Relaxed structures: AgInSn

In AgInSn, every In atom was replaced by Cu, Pd or Sb. Each began in the structure of AgInSn, and the atoms and the lattice relaxed within its symmetry.

AgInSn (Pmc21), relaxed in PBEsol:
{"group": "Pmc2_1", "cell": {"a": 3.018, "b": 6.655, "c": 6.751}, "sites": [["Ag", "2a", 0, 0.2354, 0.9969], ["In", "2b", 0.5, 0.1028, 0.6513], ["Sn", "2b", 0.5, 0.4132, 0.337]]}

AgCuSn (Pmc21), unstable to distortion according to a learned potential, relaxed in PBEsol:
{"group": "Pmc2_1", "cell": {"a": 3.069, "b": 4.86, "c": 7.232}, "sites": [["Ag", "2a", 0, 0.1724, 0.9818], ["Cu", "2b", 0.5, 0.1695, 0.676], ["Sn", "2b", 0.5, 0.3389, 0.3274]]}

AgPdSn (Amm2), relaxed in PBEsol:
{"group": "Amm2", "cell": {"a": 3.014, "b": 4.542, "c": 7.868}, "sites": [["Ag", "2a", 0, 0, 0.745], ["Pd", "2b", 0.5, 0, 0.4117], ["Sn", "2b", 0.5, 0, 0.0785]]}

AgSbSn (Pmc21), unstable to distortion according to a learned potential, relaxed in PBEsol:
{"group": "Pmc2_1", "cell": {"a": 3.138, "b": 6.791, "c": 6.717}, "sites": [["Ag", "2a", 0, 0.2519, 0.9972], ["Sb", "2b", 0.5, 0.0958, 0.6505], ["Sn", "2b", 0.5, 0.4095, 0.3375]]}

AgPdSn (Pmc21), held on the lattice of AgInSn, relaxed in r2SCAN:
{"group": "Pmc2_1", "cell": {"a": 3.025, "b": 6.758, "c": 6.826}, "sites": [["Ag", "2a", 0, 0.2656, 0.912], ["Pd", "2b", 0.5, 0.0003, 0.6617], ["Sn", "2b", 0.5, 0.3112, 0.4114]]}

AgPdSn (Pmc21), held on the lattice of AgInSn, relaxed in PBEsol:
{"group": "Pmc2_1", "cell": {"a": 3.018, "b": 6.655, "c": 6.751}, "sites": [["Ag", "2a", 0, 0.2675, 0.9116], ["Pd", "2b", 0.5, 0.0001, 0.1617], ["Sn", "2b", 0.5, 0.3179, 0.4119]]}
